Computed properties of MgTa2O6 (C2/m)

This crystal was derived from MgV2O6 (C2/m) by replacing V by Ta.

How was it computed?
Structure relaxed by r2SCAN in our DFT code. Relaxed separately: the hybrid HSE06 (our DFT code) and PBEsol (our DFT code).

Computing times, on virtual CPUs of a shared AMD EPYC server
Method | k-points | One run
r2SCAN (our DFT code) | 8×8×4 | 39 s on 1 CPU
PBEsol (our DFT code) | 8×8×4 | 32 s on 1 CPU
mBJ (VASP) | 8×8×4 | not given
HSE06 (our DFT code) | 5×5×3 | 51 s on 1 CPU
HSE12s+SOC (our DFT code) | 5×5×3 | 1.9 min on 4 CPUs
One run is the wall time to compute the 9-atom cell from scratch, at fixed geometry with those k-points, plus any analysis of its bands, orbitals and charges, which differs between methods. Semilocal runs correct the energies, forces and stresses of HSE06 (our DFT code) and HSE12s+SOC (our DFT code) for a coarse k-mesh, and a single run's time leaves them out.

An atom moved by 0.9 Å as the cell relaxed, so its bonds may not be those that it was built with. The cell's proportions changed by 38% as it relaxed. A machine-learned potential finds that this structure, once disturbed, distorts and gains at least 6 meV per atom. The HSE06 k-mesh is coarse, which can put its gap about 0.05 eV off.

Where are the atoms?
The crystal is monoclinic, C2/m (No. 12), with a = 9.832 Å, b = 3.754 Å, c = 6.672 Å, β = 115.4°. Its sites are O 4i (0.014, 0, 0.706), 4i (0.302, 0, 0.432), 4i (0.653, 0, 0.096); Mg 2a (0, 0, 0); Ta 4i (0.181, 0, 0.642).

What is known of its stability?
At 0 K, r2SCAN finds it unstable, with imaginary vibration at the zone centre (down to 104i cm⁻¹).

What does the calculation predict?
Band gap (eV): r2SCAN gives 5.02, HSE06 gives 6.16, PBEsol gives 4.45
Formation energy (eV/atom): r2SCAN gives −3.049, HSE06 gives −2.895, PBEsol gives −2.845
Volume per atom (Å³): r2SCAN gives 12.35, HSE06 gives 12.38, PBEsol gives 12.33
Bulk modulus (GPa): HSE06 gives 122, PBEsol gives 117

In r2SCAN the gap is nearly direct; the valence edge is mainly O p; the conduction edge is mainly Ta d. Local-orbital LDA+U in the program SIESTA has no result, as its relaxation didn't settle in 14 steps. r2SCAN+D3(BJ)-ATM in our DFT code has no result, as its relaxation didn't settle in 14 steps.

What has been measured?
A sample of this composition has been made, with a cell that fits P42/mnm (quoted by Law et al., 2014).